Relaxed structures: Zr2VSi2

Films of Zr2VSi2 with (100) faces were cut to different thicknesses. Each has the bulk's composition, and bare surfaces. Indices refer to the conventional cell of the ordered crystal (P4/mbm). The in-plane lattice was held at the bulk's, and all atoms relaxed.

The (100) surface of Zr2VSi2 (P4/mbm), 6.6 Å film, spin-polarized, relaxed in r2SCAN (VASP):
10
Lattice="6.6695 0 0 0 3.8076 0 0 0 18.6354" pbc="T T F"
Zr 4.563 0 6.609
Si 2.543 1.904 6.682
V 6.623 1.904 7.683
Si 4.145 1.904 8.476
Zr 2.134 0 8.735
Zr 5.469 0 9.9
Si 0.811 1.904 10.16
V 3.288 1.904 10.953
Zr 1.229 0 12.027
Si 5.877 1.904 11.953

The (100) surface of Zr2VSi2 (P4/mbm), 6.6 Å film, spin-polarized, relaxed in PBEsol (VASP):
10
Lattice="6.6309 0 0 0 3.7693 0 0 0 18.6354" pbc="T T F"
Zr 4.589 0 6.63
Si 2.504 1.885 6.686
V 6.583 1.885 7.726
Si 4.123 1.885 8.482
Zr 2.093 0 8.733
Zr 5.408 0 9.902
Si 0.807 1.885 10.153
V 3.268 1.885 10.909
Si 5.82 1.885 11.949
Zr 1.274 0 12.005

The (100) surface of Zr2VSi2 (P4/mbm), 9.9 Å film, spin-polarized, relaxed in r2SCAN (VASP):
15
Lattice="6.6695 0 0 0 3.8076 0 0 0 21.9509" pbc="T T F"
Zr 4.58 0 6.579
Si 2.566 1.904 6.65
V 6.631 1.904 7.646
Si 4.13 1.904 8.475
Zr 2.139 0 8.674
Zr 5.504 0 9.803
Si 0.872 1.904 10.133
V 3.335 1.904 10.975
Si 5.798 1.904 11.817
Zr 1.165 0 12.148
Zr 4.531 0 13.277
Si 2.54 1.904 13.475
V 0.039 1.904 14.304
Si 4.103 1.904 15.301
Zr 2.089 0 15.372

The (100) surface of Zr2VSi2 (P4/mbm), 9.9 Å film, spin-polarized, relaxed in PBEsol (VASP):
15
Lattice="6.6309 0 0 0 3.7693 0 0 0 21.9509" pbc="T T F"
Zr 4.608 0 6.615
Si 2.516 1.885 6.68
V 6.605 1.885 7.72
Si 4.122 1.885 8.492
Zr 2.119 0 8.721
Zr 5.442 0 9.823
Si 0.868 1.885 10.131
V 3.315 1.885 10.975
Si 5.763 1.885 11.819
Zr 1.188 0 12.128
Zr 4.512 0 13.23
Si 2.509 1.885 13.458
V 0.026 1.885 14.231
Zr 2.023 0 15.336
Si 4.115 1.885 15.271

The (100) surface of Zr2VSi2 (P4/mbm), 13.3 Å film, spin-polarized, relaxed in r2SCAN (VASP):
20
Lattice="6.6695 0 0 0 3.8076 0 0 0 25.2663" pbc="T T F"
Zr 4.571 0 6.55
Si 2.557 1.904 6.623
V 6.621 1.904 7.617
Si 4.123 1.904 8.446
Zr 2.127 0 8.648
Zr 5.49 0 9.774
Si 0.864 1.904 10.101
V 3.336 1.904 10.948
Si 5.823 1.904 11.812
Zr 1.17 0 12.097
Zr 4.504 0 13.17
Si 2.488 1.904 13.454
V 0.002 1.904 14.318
Si 4.198 1.904 15.165
Zr 2.156 0 15.493
Zr 5.462 0 16.618
Si 0.789 1.904 16.82
V 3.286 1.904 17.649
Si 5.892 1.904 18.643
Zr 1.236 0 18.716

The (100) surface of Zr2VSi2 (P4/mbm), 13.3 Å film, spin-polarized, relaxed in PBEsol (VASP):
20
Lattice="6.6309 0 0 0 3.7693 0 0 0 25.2663" pbc="T T F"
Zr 4.598 0 6.609
Si 2.504 1.885 6.679
V 6.596 1.885 7.723
Si 4.117 1.885 8.488
Zr 2.116 0 8.721
Zr 5.439 0 9.808
Si 0.862 1.885 10.131
V 3.31 1.885 10.974
Si 5.77 1.885 11.83
Zr 1.157 0 12.121
Zr 4.472 0 13.146
Si 2.455 1.885 13.437
V 6.625 1.885 14.292
Si 4.178 1.885 15.136
Zr 2.123 0 15.458
Zr 5.431 0 16.546
Si 0.802 1.885 16.779
V 3.281 1.885 17.544
Si 5.82 1.885 18.588
Zr 1.283 0 18.658
